Relaxed structures: Ta2NbSi6

Biaxial strain was applied to Ta2NbSi6 in the (001) plane. Positive strain is tensile. Indices refer to the conventional cell of the ordered crystal (C222). On the hexagonal axes of the simpler crystal in which Nb and Ta aren't told apart, (001) is of the type {0001}. The atoms and the rest of the lattice relaxed, so that the only stress is the imposed one.

Ta2NbSi6 (C222), -1% biaxial strain in the (001) plane, relaxed in PBEsol (VASP):
{"group": "C222", "cell": {"a": 4.717, "b": 8.173, "c": 6.583}, "sites": [["Nb", "2c", 0, 0.5, 0.5], ["Si", "4h", 0, 0.1599, 0.5], ["Si", "8l", 0.2399, 0.0794, 0.1674], ["Ta", "4k", 0.25, 0.25, 0.8346]]}

Ta2NbSi6 (C222), +1% biaxial strain in the (001) plane, relaxed in PBEsol (VASP):
{"group": "C222", "cell": {"a": 4.813, "b": 8.338, "c": 6.538}, "sites": [["Nb", "2c", 0, 0.5, 0.5], ["Si", "4h", 0, 0.1592, 0.5], ["Si", "8l", 0.2389, 0.079, 0.1672], ["Ta", "4k", 0.25, 0.25, 0.8345]]}

Ta2NbSi6 (C222), +2% biaxial strain in the (001) plane, relaxed in PBEsol (VASP):
{"group": "C222", "cell": {"a": 4.86, "b": 8.421, "c": 6.517}, "sites": [["Nb", "2c", 0, 0.5, 0.5], ["Si", "4h", 0, 0.1589, 0.5], ["Si", "8l", 0.2385, 0.0789, 0.1671], ["Ta", "4k", 0.25, 0.25, 0.8344]]}

Ta2NbSi6 (C222), +2% biaxial strain in the (001) plane, other dimensions held, relaxed in PBEsol (VASP):
{"group": "C222", "cell": {"a": 4.86, "b": 8.421, "c": 6.56}, "sites": [["Nb", "2c", 0, 0.5, 0.5], ["Si", "4h", 0, 0.1591, 0.5], ["Si", "8l", 0.2387, 0.079, 0.1671], ["Ta", "4k", 0.25, 0.25, 0.8345]]}
